Orthorhombic AgCo2AsO4 from first principles

The starting structure is that of NaLi2AsO4 (Pmn21), with Li replaced by Co, and Na replaced by Ag.

Method
VASP relaxed the atoms and the lattice in PBE+U, with PBE PAW potentials (O, Co, As, Ag), a 520 eV cutoff, Gaussian smearing of 0.05 eV, U = 3.32 eV on Co d and 3×3×5 k-points along the computed cell's own vectors. r2SCAN was run once at that geometry, with no U, from the same starting spins. The spins are collinear and spin–orbit coupling is left out, so no moment has an orbital part. An atom's moment is the part within a sphere round it, so the atoms' moments needn't add up to the cell's. In a test, such moments on V to Ni lay typically 0.2 to 0.4 μB from measured ordered moments. In a test, a search of spin orders like the one below ended with antiparallel spins for three in four known antiferromagnets, and with parallel ones for seven in eight ferromagnets.

Computing times, on virtual CPUs of a shared server
Method | k-points | Work | Runs | Total CPU time
PBE+U (VASP) | 3×3×5 | 1 cell of 16 atoms, relaxed | 18 | 2.1 h
r2SCAN (VASP) | 3×3×5 | 1 cell of 16 atoms, fixed geometry | 1 | 24 min
A total includes any relaxation, mostly from another method's geometry, and further runs for band edges, spin states, other properties or references, whose cells and meshes can differ.

A machine-learned potential finds that the relaxed structure, once disturbed, distorts and gains about 72 meV per atom or more. The atoms moved far, or the cell changed much in shape, as it relaxed. So its bonds may not be those of the starting structure. The PBE+U formation energy is against the pure elements, each relaxed by the same method but with no U on Co. It includes the fitted corrections of Wang et al. (2021) that the Materials Project uses: −0.687 eV for each O and −1.638 eV for each Co. In a test on known compounds, such values lay typically 0.05 eV per atom from measured enthalpies, and over 0.18 in one case of ten. It doesn't show whether the crystal is stable against other compounds.

Results
Net spin moment of the 16-atom cell: PBE+U gives 0.00 μB, r2SCAN gives 0.00 μB
Formation energy: PBE+U gives −1.168 eV/atom
Volume: PBE+U gives 14.42 Å³ per atom

In PBE+U the state given has antiparallel spins that cancel, and a gap at the computed k-points. Its spins started with sizes of 4 μB on Co. The crystal was first relaxed from a start with parallel spins, and two other patterns of signs were then tried at that geometry. The lower lay 51 meV per atom of Co below the first state, so it was relaxed in its turn and is the one given. The first had parallel spins, with a net moment of 12.00 μB for this cell. An order that wasn't tried may lie lower. The relaxation kept the symmetry of the atoms and their starting spins. Any distortions of under 0.02 Å were then averaged out.

Structure
The crystal is orthorhombic (Pmn21). Its 16-atom cell in POSCAR format:
AgCo2AsO4
1.0
6.6769 0 0
0 7.0581 0
0 0 4.897
O Co As Ag
8 4 2 2
Direct
0 0.7911 0.0702
0 0.2467 0.6578
0.5 0.2089 0.5702
0.5 0.7533 0.1578
0.7907 0.37 0.11
0.7093 0.63 0.61
0.2907 0.63 0.61
0.2093 0.37 0.11
0.7337 0.3536 0.5161
0.2337 0.6464 0.0161
0.2663 0.3536 0.5161
0.7663 0.6464 0.0161
0.5 0.7859 0.5307
0 0.2141 0.0307
0 0.8994 0.5091
0.5 0.1006 0.0091

Spin moments in μB, in the same order of atoms:
PBE+U: 0.00 0.00 0.00 0.00 0.01 −0.01 0.01 −0.01 2.63 2.63 −2.63 −2.63 0.00 0.00 0.00 0.00
r2SCAN: 0.00 0.00 0.00 0.00 0.01 −0.01 0.01 −0.01 2.55 2.55 −2.55 −2.55 0.00 0.00 0.00 0.00